Tetragonal Cr8Pt from first principles

Cr8Pt was built from V8Pt (I4/mmm) by replacing V by Cr.

How was it computed?
The DFT code relaxed the cell in r2SCAN, with the DFT code's soft PAW datasets, plane waves to 500 eV, Gaussian smearing of 0.1 eV. A copy was also relaxed with PBEsol and the machine-learned potential SevenNet-l3i5.

Computing times, on virtual CPUs of a shared AMD EPYC server
Method | k-points | One run
r2SCAN | 11×11×11 | 81 s on 1 CPU
PBEsol | 11×11×11 | 55 s on 1 CPU
r2SCAN+rVV10 | 11×11×11 | 63 s on 1 CPU
SevenNet-l3i5 | n/a | under 1 s on 1 CPU
PBEsol+DMFT (w2dynamics) | 12×12×12 | not given
One run is the wall time to compute the 9-atom cell from scratch, at fixed geometry with those k-points, plus any analysis of its bands, orbitals and charges, which differs between methods. DMFT's k-points and times are for primitive cells, which can have fewer atoms, and one run covers its bands and all the iterations of its loop.

The properties listed below are for a state with no moment on Cr. Bulk Cr8Pt was computed without spin, since parallel spins gain little or nothing in it. At its relaxed geometry under PBEsol, an antiparallel start keeps its moments and ends about 5 meV per magnetic atom lower, which may be the k-mesh's error, so whether it is magnetic is left open. The density of states is a broadened average over interpolated bands, and can be 20% or more from the value at the Fermi level itself. A review of the runs doubts the formation energy from r2SCAN and r2SCAN+rVV10, as the reference from which the result counts may be unsound.

Where are the atoms?
The crystal is tetragonal (I4/mmm). Its primitive cell in extended XYZ format, in Å:
9
Lattice="0 0 -2.8745 4.3137 -4.3137 -1.4372 -4.3137 -4.3137 1.4372" pbc="T T T"
Cr -1.536 -1.536 -1.437
Cr -2.778 -2.778 0
Cr 1.536 -1.536 -1.437
Cr 2.778 -2.778 -2.874
Cr -1.41 -4.314 -1.437
Cr 1.41 -4.314 -1.437
Cr 0 -5.724 0
Cr 0 -2.903 0
Pt 0 0 0

What does the calculation predict?
Property | Method and value
Formation energy (eV/atom) | r2SCAN gives 0.284, PBEsol gives 0.059, SevenNet-l3i5 gives −0.037
Volume per atom (Å³) | r2SCAN gives 11.89, PBEsol gives 11.71, SevenNet-l3i5 gives 12.14
Bulk modulus (GPa) | r2SCAN gives 270, PBEsol gives 273, SevenNet-l3i5 gives 246
Density of states at E_F (states/eV per atom) | r2SCAN gives 0.99, PBEsol gives 1.08
Shear modulus (GPa) | r2SCAN gives 103, PBEsol gives 94, SevenNet-l3i5 gives 60
Debye temperature from elasticity (K) | r2SCAN gives 481, PBEsol gives 460, SevenNet-l3i5 gives 372
Highest phonon at Γ (cm⁻¹) | PBEsol gives 382, SevenNet-l3i5 gives 342

It has no band gap in r2SCAN, and the states at the Fermi level are mainly Cr d. Dynamical mean-field theory (PBEsol+DMFT in w2dynamics; U = 4.5 eV and J = 0.7 eV on Cr d) describes the paramagnet at 600 K. Such results depend on U and J. The paramagnet is a Fermi liquid. It has a mass enhancement of 1.3 and no large unscreened d moment.

What is known of its stability?
At 0 K, PBEsol finds no imaginary vibration at the zone centre. In r2SCAN it is unstable against its elements.